Cubic ZrZn3 from first principles

This crystal was built from ZrCd3 (P4/mmm) by replacing Cd by Zn.

How was it computed?
We optimised the atoms and lattice with plane-wave PBE in VASP, keeping the symmetry. For comparison we relaxed it with the machine-learned potential PET-OMat-S, r2SCAN (GPAW) and LDA (GPAW).

Computing times, on virtual CPUs of a shared server
Method | k-points | One run
PBE (VASP) | 8×8×8 | not given
LDA (GPAW) | 8×8×8 | 91 s on 2 CPUs
r2SCAN (GPAW) | 8×8×8 | 5.4 min on 2 CPUs
PET-OMat-S | n/a | under 1 s on 1 CPU
One run is the wall time to compute the 4-atom cell from scratch, at fixed geometry with those k-points, plus any analysis of its bands, orbitals and charges, which differs between methods.

The density of states is a broadened average over interpolated bands, and can be 20% or more from the value at the Fermi level itself. The Fermi velocity is from interpolated bands, which at times puts it 10 to 20% too low.

Where are the atoms?
The crystal is cubic, Pm-3m (No. 221), with a = 4.073 Å. Its sites are Zr 1a (0, 0, 0); Zn 3c (0, 1/2, 1/2).

What is known of its stability?
At 0 K, PBE finds no imaginary vibration at the zone centre.

What does the calculation predict?
Property | PBE | PET-OMat-S | r2SCAN | LDA
Formation energy (eV/atom) | −0.257 | −0.265 | n/a | −0.275
Volume per atom (Å³) | 16.90 | 16.87 | 16.43 | 15.43
Bulk modulus (GPa) | 96 | 92 | n/a | n/a
Density of states at E_F (states/eV per atom) | 0.68 | n/a | 0.62 | 0.64
Shear modulus (GPa) | 46 | 38 | n/a | n/a
Debye temperature from elasticity (K) | 329 | 300 | n/a | n/a
Highest phonon at Γ (cm⁻¹) | 211 | 210 | 223 | 231
Mean Fermi velocity (10⁵ m/s) | 4.2 | n/a | 4.6 | 4.3

It has no band gap in PBE, and the states at the Fermi level are mainly Zr d and Zn p. Local-orbital AM05 in the program SIESTA disagrees on the shear modulus, giving 66 GPa.